Computed properties of CoRhAl6 (P-6m2)

This crystal was derived from IrAgAl6 (P-6m2; itself made from IrAl3 by substitution) by replacing Ir by Co, then replacing Ag by Rh.

How was it computed?
PBE: plane-wave DFT (VASP), gave the structure
PET-OMat-S: machine-learned potential, relaxed for itself
RPBE: plane-wave DFT (GPAW), relaxed for itself

Computing times, on virtual CPUs of a shared server
Method | k-points | One run
PBE (VASP) | 9×9×5 | not given
RPBE (GPAW) | 9×9×5 | 1.9 min on 2 CPUs
r2SCAN (VASP) | 9×9×5 | not given
PET-OMat-S | n/a | under 1 s on 1 CPU
One run is the wall time to compute the 8-atom cell from scratch, at fixed geometry with those k-points, plus any analysis of its bands, orbitals and charges, which differs between methods.

The density of states is a broadened average over interpolated bands, and can be 20% or more from the value at the Fermi level itself. The properties listed below are for a state with no moment on Co.

Where are the atoms?
data_CoRhAl6
_symmetry_space_group_name_H-M 'P-6m2'
_symmetry_Int_Tables_number 187
_cell_length_a 4.222
_cell_length_b 4.222
_cell_length_c 7.681
_cell_angle_alpha 90
_cell_angle_beta 90
_cell_angle_gamma 120
loop_
_atom_site_label
_atom_site_fract_x
_atom_site_fract_y
_atom_site_fract_z
Al1 0.3333 0.6667 0
Al2 0.3333 0.6667 0.5
Al3 0.6667 0.3333 0.3326
Al4 0 0 0.1787
Rh1 0.6667 0.3333 0
Co1 0 0 0.5

What does the calculation predict?
Formation energy (eV/atom): PBE gives −0.510, PET-OMat-S gives −0.516
Volume per atom (Å³): PBE gives 14.82, PET-OMat-S gives 14.91, RPBE gives 15.18
Bulk modulus (GPa): PET-OMat-S gives 128
Density of states at E_F (states/eV per atom): PBE gives 0.21, RPBE gives 0.21

It has no band gap in PBE.

What is known of its stability?
At 0 K, PET-OMat-S finds no imaginary vibration in a supercell of 32 atoms.